Hg3Zn2Te5 (C2)

The starting structure is that of HgTe (F-43m), with 2/5 of the Hg replaced by Zn in one ordered arrangement.

Our DFT code relaxed the cell in HSE06, with our DFT code's soft PAW datasets, plane waves to 420 eV, Gaussian smearing of 0.02 eV. A copy was also relaxed with r2SCAN (our DFT code) and the machine-learned potential SevenNet-l3i5.

Computing times, on virtual CPUs of a shared AMD EPYC server
Method | k-points | One run
HSE06 (our DFT code) | 5×5×4 | 65 s on 8 CPUs
HSE06 (VASP) | 3×3×2 | not given
r2SCAN (our DFT code) | 5×5×4 | 3.1 min on 1 CPU
r2SCAN+D3(BJ) (our DFT code) | 5×5×4 | 75 s on 1 CPU
HISS (our DFT code) | 3×3×2 | 67 s on 2 CPUs
SevenNet-l3i5 | n/a | under 1 s on 1 CPU
One run is the wall time to compute the 10-atom cell from scratch, at fixed geometry with those k-points, plus any analysis of its bands, orbitals and charges, which differs between methods. Semilocal runs correct the energies, forces and stresses of HSE06 (VASP) for a coarse k-mesh, and a single run's time leaves them out.

Spin-orbit coupling is left out of the properties listed below, though the crystal holds Hg and Te.

Band gap (eV): HSE06 gives 0.72, r2SCAN gives 0.32
Formation energy (eV/atom): HSE06 gives −0.411, r2SCAN gives −0.340, SevenNet-l3i5 gives −0.291
Volume per atom (Å³): HSE06 gives 32.60, r2SCAN gives 32.46, SevenNet-l3i5 gives 33.75
Bulk modulus (GPa): SevenNet-l3i5 gives 38
Harmonic-mean electron mass (m_e): r2SCAN gives 0.028

In HSE06 the gap is direct; the valence edge is mainly Te p; the conduction edge is mainly Te s and Hg s. Local-orbital optB88-vdW in the program CP2K disagrees on the band gap, giving 0.00 eV. vdW-DF3-opt2 typically makes a semiconductor's gap 1.2 eV too narrow. VdW-DF3-opt2 in the program Quantum ESPRESSO disagrees on the band gap, giving 0.00 eV.

At 0 K, PBEsol in our DFT code finds no imaginary vibration at the zone centre.

{"space_group": "C2 (No. 5)", "abc_angstrom": [14.259, 6.395, 10.081], "angles": [90, 134.82, 90], "sites": [["Zn", "4c", 0.3009, 0.2992, 0.4042], ["Te", "4c", 0.1135, 0.5498, 0.316], ["Te", "4c", 0.2049, 0.0644, 0.1126], ["Te", "2b", 0, 0.0225, 0.5], ["Hg", "4c", 0.0959, 0.3006, 0.7922], ["Hg", "2a", 0, 0.7994, 0]]}